Relaxed structures: BeZn5S3Se3

One point defect at a time was put into BeZn5S3Se3: S vacancy (site 2 of 3); Be interstitial. The perfect cell has 36 atoms. Its lattice was held, and the atoms relaxed.

BeZn5S3Se3 (Cm), relaxed in HSE06:
{"group": "Cm", "cell": {"a": 16.859, "b": 3.864, "c": 7.741, "beta": 103.32}, "sites": [["Be", "2a", 0.1649, 0.5, 0.833], ["S", "2a", 0.0901, 0.5, 0.5655], ["S", "2a", 0.0921, 0.5, 0.0255], ["S", "2a", 0.2348, 0, 0.8696], ["Se", "2a", 0.2483, 0, 0.3713], ["Se", "2a", 0.4139, 0.5, 0.7123], ["Se", "2a", 0.4227, 0.5, 0.2063], ["Zn", "2a", 0.0066, 0, 0.5129], ["Zn", "2a", 0.0109, 0, 0.9959], ["Zn", "2a", 0.1606, 0.5, 0.3309], ["Zn", "2a", 0.3243, 0, 0.6786], ["Zn", "2a", 0.3301, 0, 0.1481]]}

BeZn5S3Se3 (started in Cm), relaxed in PBEsol (doubtful: it relaxed to a cell whose proportions differ from the given one's by over 8%):
36
Lattice="-1.76 3.8233 7.4509 -6.5755 1.9116 -7.4451 -8.3355 -5.7349 0.0058" pbc="T T T"
Be -9.629 0 -6.2
Se -5.649 1.912 -5.303
Zn -12.551 -1.911 -5.049
S -8.838 0 -4.197
Zn -7.544 1.912 -3.811
Se -11.823 -1.912 -2.758
Se -3.487 0 -2.764
Zn -10.422 -3.823 -2.457
Zn -10.422 0 -2.457
Se -6.682 -1.912 -1.531
Se -15.018 0 -1.525
Se -6.682 1.912 -1.531
Zn -13.58 -1.912 -1.092
Zn -5.245 0 -1.098
S -9.822 -3.823 -0.19
S -9.822 0 -0.19
S -9.822 3.823 -0.19
Zn -8.529 -1.912 0.032
Zn -0.193 0 0.026
Zn -8.529 1.912 0.032
S -12.485 -1.912 0.979
S -4.15 0 0.973
S -12.485 1.912 0.979
Be -3.053 1.911 1.245
Be -11.389 0 1.251
Se -7.409 -1.911 2.148
Se -7.409 1.912 2.148
Zn -5.975 0 2.396
Zn -5.975 3.824 2.396
S -2.262 1.912 3.248
S -10.598 0 3.254
Zn -9.304 -1.912 3.64
Zn -9.304 1.912 3.64
Se -5.247 0 4.687
Zn -3.846 1.912 4.988
Zn -7.005 0 6.353

A neutral S vacancy (site 2 of 3) in BeZn5S3Se3 (Cm), 36-atom cell, relaxed in HSE06:
35
Lattice="-1.7791 3.8639 7.5333 -6.6505 1.932 -7.5283 -8.4295 -5.7959 0.005" pbc="T T T"
Be -9.685 0.006 -6.248
Se -5.743 1.925 -5.319
Zn -12.761 -1.918 -5.037
S -8.911 -0.092 -4.253
Zn -7.673 1.935 -3.834
Se -11.809 -2.056 -2.81
Se -3.368 0.128 -2.817
Zn -10.016 -3.858 -2.712
Zn -10.562 -0.011 -2.573
Se -6.729 -1.884 -1.477
Se -15.158 -0.026 -1.506
Se -6.772 1.908 -1.522
Zn -13.687 -1.993 -1.209
Zn -5.188 0.044 -1.149
S -9.911 -3.863 -0.197
S -9.955 -0.003 -0.224
S -9.941 3.867 -0.19
Zn -8.61 -1.956 0.114
Zn -0.185 0.005 0.059
Zn -8.63 1.95 0.099
Be -11.763 -0.004 0.733
S -12.665 -1.906 0.966
S -4.174 0.009 1.008
S -12.663 1.895 0.995
Be -3.014 1.929 1.27
Se -7.598 -1.883 2.302
Se -7.613 1.892 2.292
Zn -6.069 0.011 2.41
Zn -6.1 3.842 2.486
S -2.269 2.026 3.287
Zn -9.599 -1.59 3.824
Zn -9.605 1.561 3.846
Se -5.309 0.008 4.736
Zn -3.908 1.95 5.015
Zn -7.117 0.017 6.404

A neutral S vacancy (site 2 of 3) in BeZn5S3Se3 (Cm), 36-atom cell, relaxed in PBEsol (doubtful: it relaxed to a cell whose proportions differ from the given one's by over 8%):
35
Lattice="-1.76 3.8233 7.4509 -6.5755 1.9116 -7.4451 -8.3355 -5.7349 0.0058" pbc="T T T"
Be -9.593 -0.005 -6.18
Se -5.678 1.906 -5.26
Zn -12.628 -1.887 -4.974
S -8.801 -0.1 -4.192
Zn -7.593 1.916 -3.789
Se -11.659 -2.048 -2.778
Se -3.314 0.137 -2.788
Zn -9.862 -3.821 -2.699
Zn -10.436 -0.009 -2.535
Se -6.651 -1.863 -1.466
Se -14.985 -0.029 -1.497
Se -6.694 1.886 -1.503
Zn -13.525 -1.976 -1.198
Zn -5.124 0.046 -1.14
S -9.792 -3.823 -0.221
S -9.831 -0.004 -0.222
S -9.824 3.825 -0.197
Zn -8.509 -1.936 0.111
Zn -0.181 0.002 0.053
Zn -8.533 1.93 0.099
Be -11.634 -0.003 0.742
S -12.536 -1.903 0.96
S -4.135 0.007 0.994
S -12.534 1.892 0.995
Be -2.995 1.917 1.247
Se -7.531 -1.858 2.292
Se -7.543 1.868 2.282
Zn -6.006 0.009 2.377
Zn -6.038 3.793 2.462
S -2.233 2.015 3.256
Zn -9.527 -1.527 3.789
Zn -9.523 1.518 3.811
Se -5.252 0.008 4.683
Zn -3.853 1.927 4.958
Zn -7.037 0.013 6.34

A neutral S vacancy (site 2 of 3) in BeZn5S3Se3 (Cm), 36-atom cell, relaxed in r2SCAN:
35
Lattice="-1.7701 3.8468 7.4977 -6.6162 1.9234 -7.4926 -8.3864 -5.7701 0.0052" pbc="T T T"
Be -9.64 0.002 -6.217
Se -5.716 1.917 -5.293
Zn -12.706 -1.904 -5.008
S -8.858 -0.094 -4.217
Zn -7.635 1.928 -3.811
Se -11.739 -2.049 -2.799
Se -3.342 0.128 -2.807
Zn -9.939 -3.843 -2.717
Zn -10.503 -0.008 -2.554
Se -6.691 -1.877 -1.473
Se -15.076 -0.027 -1.506
Se -6.733 1.898 -1.513
Zn -13.613 -1.987 -1.21
Zn -5.159 0.044 -1.15
S -9.847 -3.846 -0.213
S -9.893 -0.004 -0.223
S -9.879 3.849 -0.197
Zn -8.559 -1.948 0.113
Zn -0.177 0.003 0.055
Zn -8.581 1.941 0.099
Be -11.706 -0.004 0.733
S -12.616 -1.903 0.961
S -4.168 0.007 1
S -12.613 1.891 0.994
Be -3.002 1.923 1.259
Se -7.571 -1.872 2.3
Se -7.584 1.881 2.289
Zn -6.046 0.01 2.398
Zn -6.077 3.821 2.478
S -2.249 2.021 3.281
Zn -9.574 -1.547 3.814
Zn -9.573 1.531 3.836
Se -5.28 0.009 4.713
Zn -3.88 1.939 4.992
Zn -7.079 0.015 6.373

A neutral Be interstitial in BeZn5S3Se3 (Cm), 36-atom cell, relaxed in HSE06:
37
Lattice="-1.7791 3.8639 7.5333 -6.6505 1.932 -7.5283 -8.4295 -5.7959 0.005" pbc="T T T"
Zn -6.83 1.935 -7.306
S -10.809 -1.761 -6.524
Be -9.721 0.061 -6.298
Zn -12.774 -1.879 -5.163
Se -5.752 1.92 -5.154
S -8.936 0.029 -4.289
Zn -7.713 1.988 -3.8
Se -11.905 -1.961 -2.88
Zn -10.499 -3.933 -2.633
Zn -10.571 0.013 -2.574
Se -6.819 -1.97 -1.651
Se -6.79 1.955 -1.541
Zn -5.362 -0.027 -1.206
Zn -13.56 -2.104 -1.129
Se -14.583 0.01 -0.484
S -9.92 -3.927 -0.308
S -9.97 0.02 -0.294
S -9.913 3.911 -0.254
Zn -8.672 -1.95 -0.043
Zn -8.668 1.951 0.013
S -4.268 -0.046 0.903
S -12.557 -2.076 0.973
Be -11.542 0.084 1.119
Be -3.117 1.831 1.138
Se -7.52 1.933 2.123
Se -7.703 -1.941 2.161
Zn -6.149 -0.05 2.343
Zn -6.022 3.838 2.352
S -10.77 -0.057 3.034
S -2.321 1.953 3.074
Be -9.804 -1.946 3.167
Zn -9.464 1.89 3.566
Se -5.279 0.042 4.629
Se -5.331 3.847 4.679
Zn -3.839 1.987 4.93
Zn -9.167 -1.903 5.138
Zn -6.916 0.194 6.4

A neutral Be interstitial in BeZn5S3Se3 (Cm), 36-atom cell, relaxed in PBEsol (doubtful: it relaxed to a cell whose proportions differ from the given one's by over 8%):
37
Lattice="-1.76 3.8233 7.4509 -6.5755 1.9116 -7.4451 -8.3355 -5.7349 0.0058" pbc="T T T"
Zn -6.737 1.911 -7.248
S -10.699 -1.737 -6.467
Be -9.613 0.069 -6.234
Zn -12.62 -1.86 -5.114
Se -5.685 1.901 -5.101
S -8.833 0.03 -4.237
Zn -7.627 1.961 -3.749
Se -11.76 -1.948 -2.855
Zn -10.356 -3.897 -2.599
Zn -10.443 0.011 -2.541
Se -6.757 -1.947 -1.629
Se -6.717 1.927 -1.517
Zn -5.305 -0.034 -1.198
Zn -13.413 -2.088 -1.14
Se -14.391 0.005 -0.467
S -9.796 -3.883 -0.306
S -9.856 0.016 -0.291
S -9.793 3.869 -0.259
Zn -8.576 -1.923 -0.019
Zn -8.578 1.925 0.021
S -4.231 -0.044 0.885
S -12.413 -2.05 0.956
Be -11.454 0.067 1.09
Be -3.082 1.799 1.117
Se -7.434 1.92 2.109
Se -7.611 -1.918 2.171
Zn -6.076 -0.043 2.319
Zn -5.948 3.804 2.32
S -10.651 -0.044 3.002
Be -9.689 -1.92 3.136
S -2.287 1.923 3.05
Zn -9.369 1.873 3.53
Se -5.209 0.046 4.576
Se -5.268 3.808 4.627
Zn -3.778 1.97 4.88
Zn -9.157 -1.874 5.136
Zn -6.852 0.196 6.305

A neutral Be interstitial in BeZn5S3Se3 (Cm), 36-atom cell, relaxed in r2SCAN:
37
Lattice="-1.7701 3.8468 7.4977 -6.6162 1.9234 -7.4926 -8.3864 -5.7701 0.0052" pbc="T T T"
Zn -6.777 1.927 -7.29
S -10.766 -1.745 -6.498
Be -9.671 0.066 -6.269
Zn -12.707 -1.87 -5.134
Se -5.722 1.911 -5.135
S -8.885 0.029 -4.257
Zn -7.669 1.974 -3.779
Se -11.842 -1.95 -2.865
Zn -10.44 -3.911 -2.616
Zn -10.511 0.015 -2.559
Se -6.787 -1.959 -1.644
Se -6.753 1.944 -1.534
Zn -5.335 -0.029 -1.207
Zn -13.491 -2.1 -1.129
Se -14.497 0.01 -0.507
S -9.855 -3.909 -0.313
S -9.909 0.02 -0.298
S -9.847 3.894 -0.261
Zn -8.623 -1.939 -0.038
Zn -8.619 1.942 0.012
S -4.263 -0.047 0.892
S -12.501 -2.072 0.969
Be -11.489 0.089 1.111
Be -3.106 1.814 1.13
Se -7.484 1.926 2.117
Se -7.658 -1.932 2.16
Zn -6.12 -0.048 2.335
Zn -5.993 3.821 2.346
S -10.719 -0.043 3.029
S -2.311 1.926 3.068
Be -9.759 -1.94 3.164
Zn -9.419 1.885 3.553
Se -5.251 0.041 4.608
Se -5.297 3.83 4.66
Zn -3.814 1.973 4.91
Zn -9.166 -1.899 5.131
Zn -6.885 0.201 6.361
